Tetragonal YIr2GeP from first principles

YIr2GeP was derived from YRu2GeP (I4mm) by replacing Ru by Ir.

We optimised the atoms and lattice with plane-wave r2SCAN in our DFT code, keeping the symmetry. For comparison we relaxed it with PBEsol (our DFT code).

Computing times, on virtual CPUs of a shared AMD EPYC server
Method | k-points | One run
r2SCAN (our DFT code) | 10×10×10 | 65 s on 1 CPU
PBEsol (our DFT code) | 10×10×10 | 32 s on 1 CPU
LAK (VASP) | 10×10×10 | not given
HSE06 (our DFT code) | 8×8×8 | 65 s on 4 CPUs
HSE12s (our DFT code) | 8×8×8 | 65 s on 4 CPUs
One run is the wall time to compute the 5-atom cell from scratch, at fixed geometry with those k-points, plus any analysis of its bands, orbitals and charges, which differs between methods.

The formation energy's elemental references include orthorhombic P. The plasma energy is the unscreened one, from the bands' slopes on the Fermi surface, which was sampled on a fine grid of its own, and not on the k-mesh. It is not the plasmon's energy, which is shifted by transitions between bands. Among metals that have been measured, Drude fits to optical data mostly come within 10% of such values for simple and noble metals. They are up to about 40% lower for transition metals and their compounds, and lower still for strongly correlated ones. The mean over directions is a root mean square. Spin-orbit coupling can matter with Ir: in tests on metals with 5d elements, it lowered the plasma energy by 5% typically and 17% at most. The resistivity is only the part that phonons cause in a perfect, ordered crystal, by the Boltzmann equation with harmonic phonons and no thermal expansion. In tests, half of 74 compounds measured 1.1 to 2 times r2SCAN's value, or 1.2 to 2.1 times PBEsol's, in part from their defects. A quarter measured more, carbides often several times as much, and a few about a third less than was computed. Spin-orbit coupling is left out, and can matter with Ir: in tests with Ta, W, Re, Ir and Pt, leaving it out put the resistivity 4 to 36% low. The mean over directions is the inverse of the mean conductivity, and is near a polycrystal's value.

The crystal is tetragonal (I4mm). Its primitive cell in JSON:
{"lattice_angstrom": [[0.0, -4.0397, 0.0], [-4.0397, 0.0, 0.0], [2.0199, -2.0199, -5.0587]], "species": ["P", "Ge", "Y", "Ir", "Ir"], "fractional": [[0.6212, 0.3788, 0.7575], [0.3865, 0.6135, 0.2269], [0.0015, 0.9985, 0.997], [0.7422, 0.7578, 0.5155], [0.2422, 0.2578, 0.5155]]}

Property | r2SCAN | PBEsol
Formation energy (eV/atom) | −0.926 | −0.892
Volume per atom (Å³) | 16.51 | 16.26
Resistivity from phonons at 300 K (mean over directions), in μΩ cm | 25.4 | 22.0
Drude plasma energy (mean over directions), in eV | 4.26 | 4.33

It has no band gap in r2SCAN, and the states at the Fermi level are mainly Ir d and Y d. It has none in HSE06 or HSE12s either.

At 0 K, r2SCAN finds no imaginary vibration in a supercell of 320 atoms.